Computed properties of Ni2Cu13 (P-1)

The starting structure is a calculated one from the Alexandria database (agm003285785).

Structure relaxed by r2SCAN in our DFT code. Also run on that structure: the hybrid HSE06 (our DFT code). Relaxed separately: PBEsol (our DFT code) and the machine-learned potential PET-OMat-S.

Computing times, on virtual CPUs of a shared AMD EPYC server
Method | k-points | One run
r2SCAN (our DFT code) | 8×6×5 | 2.4 min on 2 CPUs
r2SCAN (VASP) | 8×6×5 | not given
PBEsol (our DFT code) | 8×6×5 | 2 min on 2 CPUs
r2SCAN (our DFT code, second run) | 8×6×5 | 1.9 min on 6 CPUs
HSE06 (our DFT code) | 8×6×5 | 74 s on 16 CPUs
HISS (our DFT code) | 8×6×5 | 1.9 min on 16 CPUs
PET-OMat-S | n/a | under 1 s on 1 CPU
One run is the wall time to compute the 15-atom cell from scratch, at fixed geometry with those k-points, plus any analysis of its bands, orbitals and charges, which differs between methods.

The properties listed below are for a state with no moment on Ni. HSE06 tends to make a metal's bands too wide and its moments too large, so a GGA is often nearer to measurement. The density of states is a broadened average over interpolated bands, and can be 20% or more from the value at the Fermi level itself.

Property | r2SCAN | HSE06 | PBEsol | PET-OMat-S
Formation energy (eV/atom) | 0.012 | n/a | 0.002 | 0.000
Volume per atom (Å³) | 11.27 | n/a | 11.15 | 11.61
Bulk modulus (GPa) | n/a | n/a | 177 | 152
Density of states within 0.4 eV of E_F (states/eV per atom) | 0.40 | 0.27 | 0.43 | n/a
Shear modulus (GPa) | n/a | n/a | 66 | 55
Debye temperature from elasticity (K) | n/a | n/a | 396 | 366
Highest phonon at Γ (cm⁻¹) | n/a | n/a | 263 | 250

It has no band gap in r2SCAN. It has none in HSE06 or HISS either.

At 0 K, PBEsol finds no imaginary vibration at the zone centre.

The crystal is triclinic, P-1 (No. 2), with a = 4.346 Å, b = 5.639 Å, c = 7.542 Å, α = 102.7°, β = 106.5°, γ = 97.8°. Its sites are Ni 2i (0.599, 0.197, 0.467); Cu 1a (0, 0, 0), 2i (0.205, 0.402, 0.269), 2i (0.402, 0.802, 0.202), 2i (0.800, 0.600, 0.067), 2i (0.003, 0.001, 0.335), 2i (0.198, 0.400, 0.598), 2i (0.602, 0.200, 0.135).